Relaxed structures: ScAgSn

The amount of Pb in ScAgSn was varied, by putting it in place of one Ag atom in cells of 27 and 18 atoms. In each cell the atoms and the lattice relaxed.

ScAgSn (P-62m), relaxed in r2SCAN:
{"group": "P-62m", "cell": {"a": 7.152, "c": 4.328}, "sites": [["Ag", "3g", 0, 0.2475, 0.5], ["Sc", "3f", 0, 0.5682, 0], ["Sn", "1a", 0, 0, 0], ["Sn", "2d", "1/3", "2/3", 0.5]]}

Pb substituting for Ag in ScAgSn (P-62m), 11.1% Pb, relaxed in r2SCAN:
27
Lattice="7.2492 0 4.2944 -3.7079 6.1334 4.4323 -3.7079 -6.1334 4.4323" pbc="T T T"
Ag -1.038 -1.492 2.217
Ag -1.038 1.492 2.217
Pb 1.678 0 2.266
Sn 7.078 0 4.22
Sc 1.485 -2.41 4.288
Sc 4.127 0 4.327
Sc 1.485 2.41 4.288
Sc -2.103 -3.363 4.443
Sc -2.103 3.363 4.443
Sc -3.615 0 4.471
Sn -0.642 0 4.578
Ag 1.642 0 6.207
Sn 0.127 -4.069 6.455
Sn 3.517 -2.03 6.521
Sn 3.517 2.03 6.521
Sn 0.127 4.069 6.455
Sn -3.739 -2.092 6.682
Sn -3.739 2.092 6.682
Ag -1.012 -1.591 6.874
Ag -1.012 1.591 6.874
Ag -5.514 0 6.979
Sc -2.923 0 8.749
Sn 0.354 0 8.738
Sc 1.521 -2.791 8.755
Sc 1.521 2.791 8.755
Ag -0.889 -1.494 10.739
Ag -0.889 1.494 10.739

Pb substituting for Ag in ScAgSn (P-62m), 11.1% Pb, relaxed in PBEsol:
27
Lattice="7.1712 0 4.2757 -3.6532 6.065 4.388 -3.6532 -6.065 4.388" pbc="T T T"
Ag -1.014 -1.474 2.2
Pb 1.659 0 2.227
Ag -1.014 1.474 2.2
Sn 6.957 0 4.185
Sc 1.492 -2.396 4.255
Sc 4.052 0 4.305
Sc 1.492 2.396 4.255
Sc -2.07 -3.344 4.405
Sc -3.566 0 4.425
Sc -2.07 3.344 4.405
Sn -0.619 0 4.536
Ag 1.627 0 6.16
Sn 0.14 -4.017 6.407
Sn 0.14 4.017 6.407
Sn 3.487 -2.004 6.49
Sn 3.487 2.004 6.49
Sn -3.674 -2.063 6.615
Sn -3.674 2.063 6.615
Ag -0.971 -1.559 6.819
Ag -0.971 1.559 6.819
Ag -5.443 0 6.922
Sc 1.525 -2.776 8.695
Sc -2.88 0 8.673
Sn 0.397 0 8.673
Sc 1.525 2.776 8.695
Ag -0.852 -1.479 10.635
Ag -0.852 1.479 10.635

Pb substituting for Ag in ScAgSn (P-62m), 16.7% Pb, relaxed in r2SCAN:
18
Lattice="7.6405 0 -0.0047 -3.8202 6.1556 0.0023 -0.0055 0 8.5284" pbc="T T T"
Pb 1.915 0 2.136
Ag 6.664 1.507 2.129
Sn 3.986 2.143 2.127
Sn 0.165 4.013 2.129
Ag 2.844 4.649 2.131
Sc 4.539 0 4.294
Sc 1.637 2.534 4.29
Sc -2.184 3.621 4.292
Sn 7.537 0 4.414
Ag 1.96 0 6.396
Ag 6.461 1.589 6.394
Sn 3.774 2.083 6.393
Sn -0.046 4.072 6.395
Ag 2.641 4.567 6.396
Sn 7.54 0 8.373
Sc 4.539 0 8.492
Sc 1.636 2.535 8.498
Sc -2.184 3.621 8.501

Pb substituting for Ag in ScAgSn (P-62m), 16.7% Pb, relaxed in PBEsol:
18
Lattice="7.5426 0 -0.0019 -3.7713 6.0848 0.001 -0.0023 0 8.4605" pbc="T T T"
Pb 1.885 0 2.117
Ag 6.58 1.485 2.114
Sn 3.932 2.123 2.113
Sn 0.161 3.962 2.114
Ag 2.809 4.6 2.115
Sc 4.458 0 4.258
Sc 1.629 2.519 4.259
Sc -2.143 3.566 4.26
Sn 7.436 0 4.372
Ag 1.921 0 6.345
Ag 6.399 1.565 6.344
Sn 3.735 2.056 6.344
Sn -0.036 4.029 6.345
Ag 2.627 4.52 6.345
Sn 7.437 0 8.317
Sc 4.458 0 8.43
Sc 1.628 2.519 8.43
Sc -2.143 3.566 8.431
